Relaxed structures from a DFT study of Cd on Si's site in SiO2 (P3221)

They can include metastable forms and reference structures, such as a clean host or a free molecule. Learned potentials proposed many of the starting structures, and made any amorphous part.

A periodic cell (CdO48Si23, charge -2), relaxed in r2SCAN:
72
Lattice="-4.9196 -8.521 0 -9.8392 0 0 0 0 -10.8317" pbc="T T T"
Si -13.393 -6.223 -10.795
Si -8.434 -6.228 -10.83
Si -6.185 -2.01 -10.745
O -11.882 -6.006 -10.287
O -9.53 -1.923 -10.261
O -6.999 -5.932 -10.151
O -4.699 -1.754 -10.166
O -2.226 -2.55 -9.788
O -9.414 -6.79 -9.706
O -4.545 -6.55 -9.567
O -7.166 -2.586 -9.604
Si -10.945 -6.764 -9.154
Si -3.626 -2.213 -9.058
Si -8.684 -2.521 -8.991
O -11.437 -8.224 -8.904
Si -6.002 -6.331 -8.915
O -9.242 -4.03 -8.653
O -6.491 -7.733 -8.292
O -4.107 -3.535 -8.282
O -3.425 -1.028 -7.999
O -10.947 -5.777 -7.835
O -6.064 -5.14 -7.813
O -8.944 -1.715 -7.679
Si -10.054 -4.528 -7.337
Cd -7.808 0 -7.221
Si -2.47 -0.005 -7.218
Si -5.131 -4.005 -7.11
O -4.065 -6.851 -6.717
O -10.989 -3.397 -6.63
O -6.029 -2.767 -6.6
O -8.333 -7.495 -6.434
O -9.013 -4.987 -6.174
O -1.572 -0.805 -6.151
O -4.294 -4.501 -5.809
Si -10.92 -2.207 -5.528
O -6.504 -0.306 -5.546
Si -8.528 -6.3 -5.385
Si -3.76 -6.01 -5.437
Si -6.022 -1.768 -5.29
O -12.07 -5.949 -4.851
O -9.466 -1.989 -4.873
O -7.124 -5.963 -4.663
O -4.49 -1.75 -4.741
O -9.598 -6.747 -4.268
O -2.075 -2.604 -4.289
O -4.59 -6.559 -4.135
O -6.957 -2.514 -4.149
Si -11.09 -6.499 -3.696
Si -8.469 -2.294 -3.646
Si -3.51 -2.301 -3.612
Si -6.065 -6.445 -3.543
O -6.499 -7.891 -2.971
O -11.606 -7.794 -2.891
O -8.954 -3.661 -2.938
O -4.128 -3.612 -2.905
O -10.949 -5.344 -2.557
O -8.566 -1.08 -2.566
O -3.393 -1.168 -2.451
O -6.04 -5.371 -2.34
Si -9.976 -4.281 -1.858
Si -12.555 -8.513 -1.81
Si -7.422 -8.518 -1.808
Si -5.063 -4.229 -1.744
O -10.94 -3.133 -1.258
O -8.318 -7.348 -1.171
O -13.485 -7.418 -1.064
O -6.03 -3.152 -1.063
O -9.055 -4.912 -0.694
O -6.711 -0.717 -0.712
O -4.055 -4.85 -0.649
O -1.585 -0.619 -0.638
Si -10.989 -2.059 -0.055

A periodic cell (CdO48Si23), relaxed in r2SCAN:
72
Lattice="-4.9196 -8.521 0 -9.8392 0 0 0 0 -10.8317" pbc="T T T"
Si -8.675 -6.32 -10.753
Si -6.138 -2.151 -10.781
Si -13.396 -6.33 -10.718
O -7.297 -5.961 -10.015
O -4.75 -1.812 -10.037
O -9.596 -1.726 -10.024
O -2.221 -2.563 -9.867
O -12.104 -6.506 -9.758
O -4.805 -6.55 -9.756
O -7.232 -2.693 -9.732
O -9.63 -7.012 -9.626
Si -6.158 -6.329 -8.952
Si -8.667 -2.6 -8.992
Si -3.58 -2.3 -9.05
Si -10.958 -6.928 -8.695
O -9.362 -4.064 -8.709
O -6.46 -7.772 -8.271
O -3.949 -3.695 -8.321
O -11.182 -8.481 -7.971
O -3.398 -1.127 -7.943
O -6.063 -5.177 -7.822
O -10.825 -5.841 -7.534
O -8.619 -1.996 -7.526
Si -9.987 -4.479 -7.261
Si -5.053 -4.076 -7.193
Si -2.499 -0.015 -7.222
Cd -8.899 -0.074 -7.105
O -13.56 -6.64 -6.895
O -5.874 -2.71 -6.89
O -10.981 -3.382 -6.595
O -6.341 -0.085 -6.475
O -8.309 -7.455 -6.445
O -8.85 -4.867 -6.17
O -1.476 -0.77 -6.215
O -4.372 -4.49 -5.774
Si -5.995 -1.612 -5.741
Si -3.717 -5.962 -5.458
Si -11.039 -2.204 -5.494
Si -8.469 -6.231 -5.392
O -4.65 -1.512 -4.84
O -12.108 -5.873 -4.746
O -9.656 -1.956 -4.737
O -7.127 -2.011 -4.656
O -7.094 -5.931 -4.612
O -4.639 -6.777 -4.372
O -9.615 -6.681 -4.357
O -2.313 -2.523 -4.392
Si -11.027 -6.351 -3.654
Si -8.442 -2.17 -3.722
Si -3.713 -2.183 -3.682
Si -6.017 -6.54 -3.571
O -6.596 -7.926 -2.988
O -4.229 -3.558 -3.008
O -8.663 -3.564 -2.898
O -11.465 -7.679 -2.839
O -10.819 -5.116 -2.646
O -8.417 -0.989 -2.629
O -3.539 -1.127 -2.465
O -5.773 -5.551 -2.322
Si -9.806 -4.144 -1.869
Si -12.396 -8.501 -1.802
Si -7.533 -8.503 -1.803
Si -4.874 -4.339 -1.747
O -10.68 -2.918 -1.292
O -8.469 -7.37 -1.139
O -13.354 -7.484 -1.011
O -5.881 -3.337 -1.002
O -3.752 -4.922 -0.7
O -6.596 -0.809 -0.728
O -9.193 -4.952 -0.612
O -1.67 -0.551 -0.62
Si -10.952 -1.945 -0.035

A periodic cell (CdO48Si23, atomic moments summing to 1.7 μB), relaxed in r2SCAN:
72
Lattice="-4.9196 -8.521 0 -9.8392 0 0 0 0 -10.8317" pbc="T T T"
Si -8.466 -6.25 -10.827
Si -3.592 -6.216 -10.823
Si -6.127 -2.025 -10.821
O -11.935 -6.018 -10.243
O -9.508 -1.891 -10.201
O -4.673 -1.762 -10.178
O -7.048 -5.946 -10.121
O -2.182 -2.526 -9.751
O -9.48 -6.822 -9.708
O -7.1 -2.658 -9.687
O -4.576 -6.619 -9.608
Si -10.966 -6.654 -9.108
Si -8.595 -2.618 -9.076
Si -3.604 -2.223 -9.06
Si -6.024 -6.368 -8.94
O -11.503 -8.153 -8.738
O -9.228 -4.053 -8.643
O -6.475 -7.771 -8.285
O -4.083 -3.569 -8.315
O -3.462 -1.051 -7.967
O -10.954 -5.725 -7.782
O -6.013 -5.212 -7.798
O -8.659 -1.867 -7.662
Si -10.034 -4.483 -7.291
Si -7.431 -8.518 -7.221
Si -5.1 -4.038 -7.151
Cd -8.075 -0.002 -7.232
O -13.615 -6.679 -6.776
O -6.015 -2.794 -6.658
O -10.938 -3.301 -6.649
O -8.383 -7.464 -6.478
O -1.56 -0.744 -6.153
O -9.018 -4.952 -6.126
O -4.295 -4.472 -5.8
O -6.577 -0.369 -5.721
Si -10.947 -2.149 -5.502
Si -8.528 -6.295 -5.383
Si -3.683 -5.915 -5.37
Si -6.04 -1.863 -5.335
O -12.024 -5.884 -4.766
O -9.498 -1.902 -4.837
O -7.107 -5.987 -4.692
O -4.562 -1.686 -4.718
O -9.593 -6.761 -4.262
O -2.131 -2.573 -4.322
O -4.597 -6.628 -4.236
O -7.017 -2.499 -4.206
Si -11.048 -6.498 -3.623
Si -6.057 -6.483 -3.574
Si -8.512 -2.304 -3.623
Si -3.545 -2.272 -3.609
O -11.602 -7.87 -2.97
O -6.505 -7.912 -2.981
O -9.002 -3.694 -2.972
O -4.109 -3.64 -2.969
O -8.525 -1.139 -2.491
O -10.928 -5.417 -2.429
O -5.994 -5.399 -2.382
O -3.412 -1.174 -2.428
Si -9.966 -4.284 -1.817
Si -5.046 -4.235 -1.797
Si -7.606 0 -1.805
Si -2.505 -0.001 -1.801
O -8.34 -7.358 -1.166
O -10.908 -3.117 -1.227
O -6.002 -3.094 -1.193
O -13.444 -7.378 -1.124
O -9.033 -4.889 -0.647
O -4.086 -4.826 -0.638
O -6.691 -0.653 -0.634
O -1.57 -0.602 -0.629
Si -10.967 -2.033 -0.035

A periodic cell (CdO48Si23, charge +2), relaxed in r2SCAN:
72
Lattice="-4.9196 -8.521 0 -9.8392 0 0 0 0 -10.8317" pbc="T T T"
Si -8.514 -6.36 -10.821
Si -10.969 -2.04 -10.788
O -11.989 -5.862 -10.352
O -9.485 -1.765 -10.215
O -4.575 -1.717 -10.205
O -7.081 -6.131 -10.134
O -7.003 -2.655 -9.897
O -9.558 -6.831 -9.661
O -4.567 -6.476 -9.618
O -2.106 -2.463 -9.56
Si -11.046 -6.428 -9.207
Si -8.406 -2.339 -9.181
Si -6.022 -6.397 -8.953
Si -3.59 -2.195 -9.016
O -11.555 -7.989 -8.784
O -13.056 -8.355 -8.492
O -8.967 -3.611 -8.378
O -4.173 -3.475 -8.25
O -6.364 -7.81 -8.227
O -8.131 -1.122 -8.005
O -10.913 -5.423 -7.947
O -3.525 -0.949 -7.922
O -6.057 -5.25 -7.813
Si -9.992 -4.241 -7.293
Si -7.377 -8.456 -7.183
Si -5.183 -4.075 -7.136
Cd -10.382 -8.488 -7.013
O -10.931 -3.082 -6.688
O -8.448 -7.357 -6.572
O -6.152 -2.925 -6.556
O -9.119 -4.866 -6.086
O -1.703 -0.647 -5.972
O -4.264 -4.64 -5.916
O -6.799 -0.521 -5.575
Si -8.629 -6.213 -5.385
Si -10.987 -2.069 -5.43
Si -6.269 -1.966 -5.222
O -7.206 -6.026 -4.689
O -9.573 -1.869 -4.72
O -4.711 -1.845 -4.689
O -12.127 -5.71 -4.526
Si -3.816 -5.289 -4.548
O -9.741 -6.791 -4.374
O -2.21 -2.662 -4.347
O -7.141 -2.709 -4.089
O -4.731 -6.502 -4.045
Si -3.619 -2.357 -3.663
Si -11.105 -6.528 -3.542
Si -6.259 -6.529 -3.492
Si -8.611 -2.361 -3.517
O -4.163 -3.994 -3.293
O -6.694 -7.977 -2.965
O -11.707 -7.905 -3
O -9.166 -3.744 -2.912
O -3.484 -1.396 -2.385
O -8.553 -1.229 -2.359
O -10.902 -5.566 -2.265
O -6.261 -5.39 -2.325
Si -5.165 -4.308 -1.887
Si -2.642 -0.134 -1.769
Si -7.637 -0.028 -1.792
Si -10.013 -4.357 -1.693
O -5.794 -2.928 -1.415
O -8.503 -7.503 -1.14
O -13.491 -7.418 -1.102
O -10.962 -3.225 -1.047
O -4.137 -4.846 -0.801
O -6.601 -0.575 -0.669
O -9.012 -4.94 -0.565
O -1.661 -0.675 -0.619
Si -3.639 -6.191 -0.063
Si -5.988 -1.953 -0.123

A periodic cell (CdO48Si23, charge +4), relaxed in r2SCAN:
72
Lattice="-4.9196 -8.521 0 -9.8392 0 0 0 0 -10.8317" pbc="T T T"
Si -8.508 -6.44 -10.784
Si -10.992 -2.06 -10.778
O -11.97 -5.924 -10.333
O -9.491 -1.681 -10.217
O -4.502 -1.647 -10.212
O -7.072 -6.218 -10.108
O -4.534 -6.689 -9.779
O -6.948 -2.406 -9.796
O -9.556 -6.932 -9.617
O -2.076 -2.429 -9.498
Si -10.983 -6.361 -9.184
Si -8.408 -2.258 -9.208
Si -5.949 -6.555 -9.02
Si -3.576 -2.159 -8.986
O -11.553 -7.929 -8.584
O -6.285 -7.968 -8.298
O -4.198 -3.465 -8.296
O -8.925 -3.441 -8.304
O -12.959 -8.134 -8.201
O -10.843 -5.317 -7.98
O -5.877 -5.44 -7.858
O -8.21 -0.881 -7.921
O -3.536 -0.956 -7.834
Si -9.97 -4.133 -7.266
Si -7.323 -8.461 -7.192
Si -5.123 -4.189 -7.2
Cd -10.246 -8.402 -6.694
O -10.947 -3.019 -6.661
O -8.343 -7.264 -6.641
O -6.246 -3.168 -6.611
O -9.065 -4.775 -6.1
O -4.212 -4.612 -5.921
O -7.058 -0.806 -5.909
O -1.681 -0.575 -5.921
Si -8.602 -6.144 -5.433
Si -1.204 -2.028 -5.387
Si -6.381 -2.197 -5.338
O -4.871 -1.798 -4.808
O -9.847 -6.817 -4.617
O -7.284 -5.958 -4.583
O -9.656 -1.899 -4.611
Si -3.866 -5.244 -4.514
O -12.171 -5.636 -4.427
O -2.351 -2.607 -4.4
O -4.783 -6.466 -4.056
O -7.216 -2.768 -4.111
Si -3.762 -2.299 -3.736
Si -11.097 -6.529 -3.598
Si -8.661 -2.406 -3.457
Si -6.289 -6.516 -3.446
O -4.281 -3.924 -3.317
O -11.659 -7.99 -3.193
O -6.721 -7.985 -2.977
O -9.159 -3.778 -2.811
O -3.639 -1.33 -2.469
O -10.776 -5.702 -2.257
O -8.474 -1.263 -2.337
O -6.267 -5.416 -2.242
Si -7.546 -0.025 -1.89
Si -5.189 -4.304 -1.845
Si -2.692 -0.159 -1.815
Si -9.99 -4.446 -1.615
O -13.368 -7.35 -1.29
O -5.832 -2.945 -1.325
O -8.522 -7.535 -1.134
O -10.94 -3.324 -0.946
O -4.087 -4.829 -0.812
O -1.711 -0.771 -0.704
O -6.497 -0.491 -0.737
O -9.016 -4.995 -0.454
Si -13.423 -6.215 -0.161
Si -5.918 -1.858 -0.12

A periodic cell (CdO48Si23, charge -1, atomic moments summing to 0.9 μB), relaxed in r2SCAN:
72
Lattice="-4.9196 -8.521 0 -9.8392 0 0 0 0 -10.8317" pbc="T T T"
Si -8.466 -6.251 -10.814
Si -13.419 -6.213 -10.804
Si -6.144 -2.04 -10.807
O -11.929 -5.949 -10.252
O -9.518 -1.886 -10.187
O -4.681 -1.788 -10.177
O -7.05 -5.946 -10.105
O -9.486 -6.826 -9.718
O -7.118 -2.658 -9.672
O -2.196 -2.532 -9.736
O -4.578 -6.588 -9.591
Si -10.996 -6.701 -9.135
Si -8.605 -2.588 -9.036
Si -3.619 -2.228 -9.046
O -11.55 -8.164 -8.866
Si -6.022 -6.353 -8.917
O -9.227 -4.044 -8.643
O -6.478 -7.756 -8.266
O -4.096 -3.557 -8.277
O -3.466 -1.036 -7.979
O -10.943 -5.749 -7.805
O -6.03 -5.191 -7.781
O -8.692 -1.835 -7.641
Si -10.043 -4.507 -7.31
Cd -7.918 -0.003 -7.219
Si -2.511 -0.001 -7.215
Si -5.122 -4.021 -7.11
O -13.61 -6.691 -6.795
O -10.952 -3.332 -6.649
O -6.023 -2.779 -6.615
O -8.386 -7.482 -6.458
O -1.571 -0.77 -6.155
O -9.024 -4.966 -6.136
O -4.312 -4.489 -5.776
O -6.634 -0.362 -5.569
Si -10.947 -2.174 -5.509
Si -8.542 -6.302 -5.379
Si -3.688 -5.947 -5.394
Si -6.078 -1.823 -5.289
O -12.042 -5.878 -4.754
O -9.502 -1.939 -4.838
O -7.12 -6.002 -4.684
O -4.571 -1.696 -4.7
O -9.603 -6.754 -4.253
O -4.604 -6.659 -4.251
O -2.134 -2.584 -4.321
O -7.013 -2.574 -4.174
Si -11.065 -6.498 -3.623
Si -6.054 -6.499 -3.582
Si -8.505 -2.314 -3.624
Si -3.549 -2.277 -3.609
O -6.495 -7.924 -2.972
O -11.603 -7.839 -2.917
O -9.012 -3.687 -2.949
O -4.112 -3.635 -2.948
O -8.541 -1.124 -2.517
O -10.938 -5.402 -2.437
O -5.991 -5.411 -2.395
O -3.401 -1.18 -2.424
Si -9.975 -4.287 -1.805
Si -5.054 -4.246 -1.793
Si -7.616 -0.007 -1.798
Si -2.499 -0.007 -1.793
O -8.321 -7.354 -1.162
O -10.917 -3.126 -1.203
O -6.022 -3.135 -1.161
O -13.452 -7.404 -1.078
O -6.686 -0.7 -0.679
O -9.031 -4.896 -0.648
O -4.09 -4.842 -0.648
O -1.576 -0.611 -0.615
Si -10.973 -2.04 -0.013

A periodic cell (CdO48Si23, charge +1, atomic moments summing to 0.9 μB), relaxed in r2SCAN:
72
Lattice="-4.9196 -8.521 0 -9.8392 0 0 0 0 -10.8317" pbc="T T T"
Si -8.702 -6.337 -10.768
Si -13.449 -6.357 -10.725
O -4.669 -1.853 -10.17
O -7.345 -5.986 -9.983
O -9.544 -1.654 -9.999
O -4.847 -6.655 -9.753
O -7.146 -2.694 -9.764
O -2.142 -2.525 -9.788
O -12.173 -6.501 -9.731
O -9.684 -7.02 -9.644
Si -3.571 -2.306 -9.091
Si -6.194 -6.362 -8.962
Si -8.54 -2.472 -8.999
Si -10.996 -6.849 -8.708
O -9.22 -3.889 -8.556
O -3.967 -3.698 -8.374
O -6.511 -7.8 -8.225
O -3.512 -1.118 -7.965
O -11.128 -8.481 -7.904
O -6.028 -5.243 -7.814
O -10.794 -5.738 -7.589
O -8.303 -1.654 -7.638
Si -9.961 -4.404 -7.215
Si -5.025 -4.115 -7.222
Si -2.657 0 -7.217
Cd -9.45 -0.016 -7.112
O -5.863 -2.779 -6.853
O -13.249 -6.838 -6.84
O -10.963 -3.275 -6.621
O -8.436 -7.391 -6.491
O -6.172 -0.059 -6.508
O -1.633 -0.733 -6.168
O -8.902 -4.817 -6.063
O -4.286 -4.602 -5.869
Si -6.028 -1.68 -5.717
Si -3.618 -6.04 -5.471
Si -1.268 -2.172 -5.455
Si -8.494 -6.212 -5.356
O -4.704 -1.516 -4.801
O -7.063 -5.987 -4.667
O -12.067 -5.84 -4.688
O -7.206 -2.026 -4.689
O -9.714 -1.861 -4.743
O -4.63 -6.869 -4.472
O -2.364 -2.553 -4.381
O -9.587 -6.675 -4.276
Si -8.507 -2.168 -3.725
Si -3.75 -2.193 -3.65
Si -5.991 -6.61 -3.625
Si -11.015 -6.364 -3.592
O -6.596 -7.976 -3.016
O -8.755 -3.586 -2.952
O -4.247 -3.588 -3.022
O -11.484 -7.727 -2.869
O -8.438 -1.029 -2.598
O -10.862 -5.162 -2.534
O -5.728 -5.621 -2.382
O -3.547 -1.15 -2.435
Si -7.528 -8.515 -1.803
Si -4.904 -4.377 -1.776
Si -9.828 -4.149 -1.839
Si -7.485 -0.001 -1.809
O -8.467 -7.37 -1.155
O -10.653 -2.901 -1.242
O -5.944 -3.363 -1.089
O -13.355 -7.489 -1.027
O -3.831 -4.934 -0.665
O -6.575 -0.802 -0.743
O -9.181 -4.94 -0.584
O -1.663 -0.535 -0.604
Si -6.093 -2.164 -0.028
Si -10.91 -1.907 -0.001

A periodic cell (CdO48Si23, charge +3, atomic moments summing to 0.9 μB), relaxed in r2SCAN:
72
Lattice="-4.9196 -8.521 0 -9.8392 0 0 0 0 -10.8317" pbc="T T T"
Si -8.497 -6.387 -10.803
Si -10.998 -2.05 -10.771
O -11.955 -5.96 -10.313
O -9.5 -1.719 -10.221
O -4.54 -1.652 -10.206
O -7.06 -6.138 -10.141
O -6.985 -2.51 -9.855
O -4.547 -6.604 -9.729
O -9.517 -6.907 -9.633
O -2.102 -2.409 -9.501
Si -10.977 -6.449 -9.17
Si -8.416 -2.282 -9.197
Si -5.974 -6.488 -9.015
Si -3.602 -2.149 -8.987
O -11.476 -8.012 -8.596
O -8.951 -3.519 -8.351
O -12.955 -8.251 -8.329
O -6.347 -7.907 -8.318
O -4.206 -3.461 -8.29
O -8.171 -1.014 -7.962
O -10.841 -5.412 -7.94
O -5.939 -5.388 -7.833
O -3.562 -0.942 -7.846
Si -9.973 -4.188 -7.285
Si -7.348 -8.454 -7.208
Si -5.15 -4.152 -7.184
Cd -10.296 -8.337 -6.692
O -10.946 -3.063 -6.68
O -8.355 -7.278 -6.594
O -6.235 -3.098 -6.599
O -9.065 -4.785 -6.09
O -1.668 -0.599 -5.975
O -4.217 -4.602 -5.931
O -7.027 -0.745 -5.793
Si -8.593 -6.139 -5.401
Si -1.192 -2.046 -5.425
Si -6.372 -2.159 -5.296
O -4.854 -1.797 -4.758
O -9.644 -1.899 -4.652
O -9.818 -6.804 -4.55
O -7.252 -5.951 -4.583
O -12.142 -5.642 -4.46
Si -3.835 -5.24 -4.537
O -2.334 -2.609 -4.415
O -4.753 -6.463 -4.072
O -7.214 -2.79 -4.1
Si -3.731 -2.303 -3.718
Si -11.102 -6.525 -3.567
Si -6.255 -6.514 -3.451
Si -8.665 -2.407 -3.476
O -4.237 -3.937 -3.313
O -11.69 -7.964 -3.154
O -6.687 -7.981 -2.979
O -9.204 -3.777 -2.848
O -3.589 -1.322 -2.461
O -8.505 -1.263 -2.349
O -10.83 -5.672 -2.236
O -6.22 -5.413 -2.25
Si -7.583 -0.033 -1.87
Si -5.143 -4.3 -1.844
Si -2.667 -0.133 -1.805
Si -10.03 -4.408 -1.625
O -5.79 -2.936 -1.355
O -8.493 -7.486 -1.157
O -13.409 -7.378 -1.231
O -10.994 -3.294 -0.968
O -4.048 -4.834 -0.814
O -1.703 -0.734 -0.676
O -6.532 -0.519 -0.729
O -9.032 -4.955 -0.481
Si -13.422 -6.218 -0.118
Si -5.95 -1.887 -0.12

A periodic cell (CdO48Si23, charge -4), relaxed in r2SCAN:
72
Lattice="-4.9196 -8.521 0 -9.8392 0 0 0 0 -10.8317" pbc="T T T"
Si -10.936 -2.021 -10.803
Si -8.541 -6.324 -10.698
Si -6.084 -1.592 -10.667
O -11.196 -8.465 -10.376
O -11.9 -6.122 -10.302
O -9.452 -1.873 -10.262
O -7.057 -6.002 -10.127
O -4.474 -1.503 -10.104
O -4.585 -6.559 -9.636
O -2.098 -2.464 -9.624
O -9.403 -6.904 -9.507
O -7.043 -2.312 -9.506
Si -11.063 -7.156 -9.225
Si -3.553 -2.139 -8.989
Si -6.015 -6.376 -8.937
Si -8.561 -2.312 -8.926
O -9.064 -3.845 -8.566
O -6.469 -7.778 -8.272
O -4.146 -3.494 -8.345
O -10.953 -5.657 -8.035
O -6.025 -5.197 -7.825
O -3.353 -1.097 -7.768
O -8.859 -1.4 -7.691
Cd -12.375 -8.228 -7.467
Si -10.061 -4.504 -7.455
Si -5.109 -4.028 -7.16
Si -2.367 -0.015 -7.11
O -11.019 -3.362 -6.739
O -6.039 -2.845 -6.583
O -4.16 -7.113 -6.457
O -8.184 -7.47 -6.324
O -9.091 -5.01 -6.213
O -1.464 -0.794 -6.031
O -4.212 -4.554 -5.919
Si -10.932 -2.289 -5.544
O -6.65 -0.387 -5.542
Si -8.559 -6.249 -5.364
Si -3.815 -6.058 -5.372
Si -6.088 -1.814 -5.297
O -9.476 -2.344 -4.896
O -12.119 -5.969 -4.796
O -4.543 -1.744 -4.756
O -7.234 -5.801 -4.546
O -9.645 -6.773 -4.291
O -2.14 -2.657 -4.333
O -6.965 -2.596 -4.136
O -4.674 -6.267 -3.99
Si -11.101 -6.462 -3.657
Si -8.472 -2.306 -3.649
Si -3.541 -2.257 -3.627
Si -6.153 -6.194 -3.408
O -8.702 -0.862 -2.949
O -11.59 -7.703 -2.774
O -6.508 -7.653 -2.813
O -4.188 -3.475 -2.819
O -8.875 -3.519 -2.659
O -10.873 -5.231 -2.624
O -3.306 -1.063 -2.557
O -6.192 -5.083 -2.242
Si -7.671 -0.122 -1.913
Si -7.42 -8.457 -1.759
Si -9.97 -4.252 -1.737
Si -5.021 -4.141 -1.587
O -6.903 -1.38 -1.308
O -8.418 -7.405 -1.082
O -10.984 -3.147 -1.134
O -13.515 -7.7 -0.981
O -3.935 -5.124 -0.916
O -9.173 -5.009 -0.566
O -1.582 -0.62 -0.625
O -5.614 -3.161 -0.526
Si -13.367 -6.391 -0.024

A periodic cell (CdO48Si23, charge -3, atomic moments summing to 0.6 μB), relaxed in r2SCAN:
72
Lattice="-4.9196 -8.521 0 -9.8392 0 0 0 0 -10.8317" pbc="T T T"
Si -13.424 -6.276 -10.82
Si -8.514 -6.303 -10.773
Si -6.087 -1.612 -10.533
O -11.904 -6.239 -10.311
O -9.429 -1.927 -10.296
O -4.444 -1.63 -10.234
O -7.06 -5.971 -10.143
O -2.073 -2.511 -9.656
O -9.435 -6.892 -9.627
O -4.594 -6.592 -9.594
O -7.067 -2.525 -9.552
O -6.284 -0.17 -9.447
Si -11.023 -7.055 -9.135
Si -8.582 -2.458 -8.973
Si -3.535 -2.171 -9.045
Si -6.043 -6.362 -8.935
O -9.133 -3.972 -8.622
O -4.145 -3.504 -8.373
O -6.517 -7.758 -8.281
O -10.887 -5.801 -7.94
O -3.403 -1.069 -7.874
O -6.056 -5.168 -7.842
O -8.873 -1.564 -7.721
Cd -12.608 -8.312 -7.423
Si -10.016 -4.569 -7.4
Si -5.129 -4.005 -7.186
Si -2.417 -0.029 -7.148
O -10.967 -3.437 -6.695
O -6.045 -2.815 -6.611
O -4.251 -7.051 -6.475
O -8.216 -7.513 -6.304
O -8.996 -5.024 -6.203
O -1.498 -0.849 -6.121
O -4.234 -4.515 -5.94
O -6.531 -0.34 -5.654
Si -10.922 -2.295 -5.551
Si -3.812 -6.006 -5.404
Si -8.508 -6.278 -5.331
Si -6.047 -1.783 -5.328
O -12.079 -5.911 -4.939
O -9.475 -2.17 -4.876
O -4.521 -1.76 -4.751
O -7.169 -5.86 -4.528
O -9.634 -6.731 -4.272
O -2.121 -2.687 -4.349
O -6.963 -2.503 -4.152
O -4.594 -6.271 -3.991
Si -11.134 -6.437 -3.749
Si -8.474 -2.329 -3.634
Si -3.513 -2.281 -3.628
Si -6.072 -6.241 -3.395
O -11.746 -7.709 -3.004
O -6.411 -7.713 -2.823
O -8.902 -3.66 -2.824
O -4.134 -3.51 -2.804
O -8.646 -1.047 -2.655
O -10.978 -5.278 -2.616
O -3.267 -1.079 -2.572
O -6.105 -5.155 -2.208
Si -12.617 -8.487 -1.899
Si -7.369 -8.479 -1.78
Si -9.998 -4.289 -1.819
Si -5.063 -4.059 -1.58
O -10.953 -3.137 -1.209
O -13.583 -7.447 -1.11
O -8.366 -7.401 -1.133
O -6.669 -0.69 -0.941
O -5.894 -2.964 -0.823
O -9.175 -5.009 -0.642
O -4.007 -4.856 -0.624
O -1.564 -0.628 -0.61
Si -10.918 -2.049 -0.011

A periodic cell (CdO48Si23, charge +1, atomic moments summing to 0.8 μB), relaxed in r2SCAN:
72
Lattice="-4.9196 -8.521 0 -9.8392 0 0 0 0 -10.8317" pbc="T T T"
Si -13.413 -6.228 -10.769
Si -10.93 -2.041 -10.75
O -11.918 -5.775 -10.368
O -6.873 -5.963 -10.261
O -4.54 -1.816 -10.301
O -9.441 -1.82 -10.169
O -9.377 -6.476 -9.81
O -6.978 -2.66 -9.79
O -2.094 -2.446 -9.555
O -4.482 -6.493 -9.459
Si -10.899 -6.448 -9.304
Si -8.429 -2.477 -9.122
O -11.385 -7.931 -9.025
Si -3.601 -2.191 -9.041
Si -6.003 -6.338 -8.942
O -8.982 -3.83 -8.461
O -6.587 -7.695 -8.287
O -4.147 -3.5 -8.28
O -3.617 -0.956 -8.004
O -8.749 -0.188 -7.971
O -10.901 -5.534 -7.919
O -6.052 -5.196 -7.783
O -8.332 -1.464 -7.756
Si -9.995 -4.339 -7.295
Si -7.571 -8.435 -7.249
Si -5.147 -4.027 -7.132
Cd -11.415 -8.123 -7.014
O -10.899 -3.119 -6.735
O -8.613 -7.403 -6.554
O -6.07 -2.84 -6.537
O -1.779 -0.661 -6.111
O -9.128 -4.891 -6.046
O -4.225 -4.585 -5.898
Si -11.002 -2.036 -5.535
Si -8.661 -6.278 -5.388
O -6.789 -0.496 -5.282
Si -6.213 -1.959 -5.158
O -9.583 -1.738 -4.848
O -7.199 -6.12 -4.735
O -4.703 -1.871 -4.552
O -12.084 -5.696 -4.521
Si -3.775 -5.262 -4.543
O -2.182 -2.641 -4.399
O -9.715 -6.777 -4.272
O -4.681 -6.51 -4.113
O -7.179 -2.75 -4.123
Si -6.21 -6.579 -3.563
Si -3.545 -2.373 -3.613
Si -8.65 -2.277 -3.637
Si -11.084 -6.49 -3.481
O -4.078 -4.024 -3.233
O -9.346 -3.618 -3.09
O -6.574 -8.038 -3.002
O -11.747 -7.809 -2.897
O -6.208 -5.447 -2.393
O -8.586 -1.174 -2.447
O -3.372 -1.412 -2.338
O -10.875 -5.514 -2.224
Si -5.14 -4.387 -1.85
Si -9.957 -4.28 -1.77
Si -2.524 -0.126 -1.768
Si -7.665 -0.041 -1.754
O -5.838 -3.045 -1.375
O -8.33 -7.433 -1.179
O -10.899 -3.224 -1.004
O -13.488 -7.497 -0.938
O -8.732 -4.8 -0.853
O -4.157 -4.943 -0.744
O -6.612 -0.696 -0.728
O -1.56 -0.662 -0.603
Si -8.313 -6.183 -0.128
Si -6.002 -2.027 -0.103
